Relaxed structures: BaNb2O6

A uniaxial stress strained BaNb2O6 along [001]. Positive strain is tensile. Indices refer to the conventional cell of the ordered crystal (C2/m). The atoms and the rest of the lattice relaxed, so that the only stress is the imposed one.

BaNb2O6 (C2/m), relaxed in HISS+SOC (our DFT code):
{"group": "C2/m", "cell": {"a": 9.915, "b": 3.892, "c": 7.82, "beta": 112.47}, "sites": [["Ba", "2a", 0, 0, 0], ["Nb", "4i", 0.174, 0, 0.6113], ["O", "4i", 0.0103, 0, 0.6649], ["O", "4i", 0.1891, 0.5, 0.1596], ["O", "4i", 0.1984, 0.5, 0.5616]]}

BaNb2O6 (C2/m), relaxed in optB88-vdW (SIESTA):
{"group": "C2/m", "cell": {"a": 9.908, "b": 3.934, "c": 7.861, "beta": 111.59}, "sites": [["Ba", "2a", 0, 0, 0], ["Nb", "4i", 0.1742, 0, 0.6151], ["O", "4i", 0.0049, 0, 0.6653], ["O", "4i", 0.1908, 0.5, 0.1501], ["O", "4i", 0.1972, 0.5, 0.5632]]}

BaNb2O6 (C2/m), -0.8% uniaxial strain along [001], relaxed in HSE06 (our DFT code):
{"group": "C2/m", "cell": {"a": 9.961, "b": 3.904, "c": 7.783, "beta": 112.3}, "sites": [["Ba", "2a", 0, 0, 0], ["Nb", "4i", 0.1743, 0, 0.6128], ["O", "4i", 0.0108, 0, 0.6665], ["O", "4i", 0.189, 0.5, 0.1565], ["O", "4i", 0.1985, 0.5, 0.5626]]}

BaNb2O6 (C2/m), -0.8% uniaxial strain along [001], relaxed in PBEsol (our DFT code):
{"group": "C2/m", "cell": {"a": 9.91, "b": 3.904, "c": 7.737, "beta": 112.42}, "sites": [["Ba", "2a", 0, 0, 0], ["Nb", "4i", 0.1745, 0, 0.6135], ["O", "4i", 0.0088, 0, 0.6672], ["O", "4i", 0.187, 0.5, 0.1517], ["O", "4i", 0.1982, 0.5, 0.5634]]}

BaNb2O6 (C2/m), -0.8% uniaxial strain along [001], relaxed in r2SCAN (our DFT code):
{"group": "C2/m", "cell": {"a": 9.918, "b": 3.913, "c": 7.788, "beta": 111.7}, "sites": [["Ba", "2a", 0, 0, 0], ["Nb", "4i", 0.1743, 0, 0.6144], ["O", "4i", 0.0079, 0, 0.666], ["O", "4i", 0.1904, 0.5, 0.1535], ["O", "4i", 0.1978, 0.5, 0.5633]]}

BaNb2O6 (C2/m), -0.8% uniaxial strain along [001], relaxed in HISS+SOC (our DFT code):
{"group": "C2/m", "cell": {"a": 9.921, "b": 3.896, "c": 7.758, "beta": 112.31}, "sites": [["Ba", "2a", 0, 0, 0], ["Nb", "4i", 0.1739, 0, 0.6117], ["O", "4i", 0.01, 0, 0.6654], ["O", "4i", 0.1898, 0.5, 0.1579], ["O", "4i", 0.1985, 0.5, 0.5621]]}

BaNb2O6 (C2/m), -0.8% uniaxial strain along [001], relaxed in optB88-vdW (SIESTA):
{"group": "C2/m", "cell": {"a": 9.916, "b": 3.938, "c": 7.797, "beta": 111.47}, "sites": [["Ba", "2a", 0, 0, 0], ["Nb", "4i", 0.1742, 0, 0.6155], ["O", "4i", 0.0048, 0, 0.6657], ["O", "4i", 0.1912, 0.5, 0.1484], ["O", "4i", 0.1972, 0.5, 0.5637]]}

BaNb2O6 (C2/m), -1.6% uniaxial strain along [001], relaxed in HSE06 (our DFT code):
{"group": "C2/m", "cell": {"a": 9.969, "b": 3.908, "c": 7.72, "beta": 112.16}, "sites": [["Ba", "2a", 0, 0, 0], ["Nb", "4i", 0.1742, 0, 0.6132], ["O", "4i", 0.0106, 0, 0.6671], ["O", "4i", 0.1896, 0.5, 0.1548], ["O", "4i", 0.1985, 0.5, 0.563]]}

BaNb2O6 (C2/m), -1.6% uniaxial strain along [001], relaxed in PBEsol (our DFT code):
{"group": "C2/m", "cell": {"a": 9.919, "b": 3.908, "c": 7.675, "beta": 112.3}, "sites": [["Ba", "2a", 0, 0, 0], ["Nb", "4i", 0.1745, 0, 0.6139], ["O", "4i", 0.0086, 0, 0.6677], ["O", "4i", 0.1876, 0.5, 0.1499], ["O", "4i", 0.1982, 0.5, 0.5639]]}

BaNb2O6 (C2/m), -1.6% uniaxial strain along [001], relaxed in r2SCAN (our DFT code):
{"group": "C2/m", "cell": {"a": 9.928, "b": 3.917, "c": 7.725, "beta": 111.58}, "sites": [["Ba", "2a", 0, 0, 0], ["Nb", "4i", 0.1743, 0, 0.6148], ["O", "4i", 0.0077, 0, 0.6665], ["O", "4i", 0.191, 0.5, 0.1517], ["O", "4i", 0.1978, 0.5, 0.5638]]}

BaNb2O6 (C2/m), -1.6% uniaxial strain along [001], relaxed in HISS+SOC (our DFT code):
{"group": "C2/m", "cell": {"a": 9.929, "b": 3.899, "c": 7.695, "beta": 112.17}, "sites": [["Ba", "2a", 0, 0, 0], ["Nb", "4i", 0.1738, 0, 0.6121], ["O", "4i", 0.0097, 0, 0.6659], ["O", "4i", 0.1905, 0.5, 0.1561], ["O", "4i", 0.1985, 0.5, 0.5625]]}

BaNb2O6 (C2/m), -1.6% uniaxial strain along [001], relaxed in optB88-vdW (SIESTA):
{"group": "C2/m", "cell": {"a": 9.929, "b": 3.942, "c": 7.734, "beta": 111.39}, "sites": [["Ba", "2a", 0, 0, 0], ["Nb", "4i", 0.1741, 0, 0.6158], ["O", "4i", 0.0047, 0, 0.6661], ["O", "4i", 0.1917, 0.5, 0.1466], ["O", "4i", 0.1973, 0.5, 0.5641]]}

BaNb2O6 (C2/m), -2.4% uniaxial strain along [001], relaxed in HSE06 (our DFT code):
{"group": "C2/m", "cell": {"a": 9.98, "b": 3.912, "c": 7.657, "beta": 112.04}, "sites": [["Ba", "2a", 0, 0, 0], ["Nb", "4i", 0.1742, 0, 0.6136], ["O", "4i", 0.0104, 0, 0.6675], ["O", "4i", 0.1902, 0.5, 0.153], ["O", "4i", 0.1986, 0.5, 0.5635]]}

BaNb2O6 (C2/m), -2.4% uniaxial strain along [001], relaxed in PBEsol (our DFT code):
{"group": "C2/m", "cell": {"a": 9.932, "b": 3.912, "c": 7.612, "beta": 112.21}, "sites": [["Ba", "2a", 0, 0, 0], ["Nb", "4i", 0.1745, 0, 0.6144], ["O", "4i", 0.0085, 0, 0.6682], ["O", "4i", 0.1881, 0.5, 0.1479], ["O", "4i", 0.1984, 0.5, 0.5645]]}

BaNb2O6 (C2/m), -2.4% uniaxial strain along [001], relaxed in r2SCAN (our DFT code):
{"group": "C2/m", "cell": {"a": 9.94, "b": 3.922, "c": 7.662, "beta": 111.48}, "sites": [["Ba", "2a", 0, 0, 0], ["Nb", "4i", 0.1742, 0, 0.6152], ["O", "4i", 0.0075, 0, 0.667], ["O", "4i", 0.1915, 0.5, 0.1499], ["O", "4i", 0.1979, 0.5, 0.5643]]}

BaNb2O6 (C2/m), -2.4% uniaxial strain along [001], relaxed in HISS+SOC (our DFT code):
{"group": "C2/m", "cell": {"a": 9.939, "b": 3.903, "c": 7.632, "beta": 112.05}, "sites": [["Ba", "2a", 0, 0, 0], ["Nb", "4i", 0.1737, 0, 0.6126], ["O", "4i", 0.0095, 0, 0.6664], ["O", "4i", 0.191, 0.5, 0.1543], ["O", "4i", 0.1985, 0.5, 0.5629]]}

BaNb2O6 (C2/m), -2.4% uniaxial strain along [001], relaxed in optB88-vdW (SIESTA):
{"group": "C2/m", "cell": {"a": 9.94, "b": 3.947, "c": 7.671, "beta": 111.3}, "sites": [["Ba", "2a", 0, 0, 0], ["Nb", "4i", 0.1741, 0, 0.6163], ["O", "4i", 0.0046, 0, 0.6665], ["O", "4i", 0.192, 0.5, 0.1447], ["O", "4i", 0.1974, 0.5, 0.5647]]}

BaNb2O6 (C2/m), -2.4% uniaxial strain along [001], other dimensions held, relaxed in HSE06 (our DFT code):
{"group": "C2/m", "cell": {"a": 9.919, "b": 3.9, "c": 7.658, "beta": 111.97}, "sites": [["Ba", "2a", 0, 0, 0], ["Nb", "4i", 0.1742, 0, 0.6142], ["O", "4i", 0.0091, 0, 0.6671], ["O", "4i", 0.1905, 0.5, 0.1519], ["O", "4i", 0.1984, 0.5, 0.5636]]}

BaNb2O6 (C2/m), -2.4% uniaxial strain along [001], other dimensions held, relaxed in PBEsol (our DFT code):
{"group": "C2/m", "cell": {"a": 9.868, "b": 3.9, "c": 7.613, "beta": 112.07}, "sites": [["Ba", "2a", 0, 0, 0], ["Nb", "4i", 0.1746, 0, 0.6151], ["O", "4i", 0.0071, 0, 0.6677], ["O", "4i", 0.1885, 0.5, 0.1467], ["O", "4i", 0.1982, 0.5, 0.5647]]}

BaNb2O6 (C2/m), -2.4% uniaxial strain along [001], other dimensions held, relaxed in r2SCAN (our DFT code):
{"group": "C2/m", "cell": {"a": 9.878, "b": 3.909, "c": 7.663, "beta": 111.35}, "sites": [["Ba", "2a", 0, 0, 0], ["Nb", "4i", 0.1743, 0, 0.616], ["O", "4i", 0.0062, 0, 0.6665], ["O", "4i", 0.192, 0.5, 0.1487], ["O", "4i", 0.1977, 0.5, 0.5645]]}

BaNb2O6 (C2/m), -2.4% uniaxial strain along [001], other dimensions held, relaxed in HISS+SOC (our DFT code):
{"group": "C2/m", "cell": {"a": 9.88, "b": 3.892, "c": 7.633, "beta": 111.98}, "sites": [["Ba", "2a", 0, 0, 0], ["Nb", "4i", 0.1738, 0, 0.6132], ["O", "4i", 0.0083, 0, 0.6661], ["O", "4i", 0.1912, 0.5, 0.1532], ["O", "4i", 0.1984, 0.5, 0.5632]]}

BaNb2O6 (C2/m), -2.4% uniaxial strain along [001], other dimensions held, relaxed in optB88-vdW (SIESTA):
{"group": "C2/m", "cell": {"a": 9.873, "b": 3.934, "c": 7.672, "beta": 111.09}, "sites": [["Ba", "2a", 0, 0, 0], ["Nb", "4i", 0.1742, 0, 0.6171], ["O", "4i", 0.0031, 0, 0.6661], ["O", "4i", 0.1927, 0.5, 0.1437], ["O", "4i", 0.1971, 0.5, 0.5648]]}
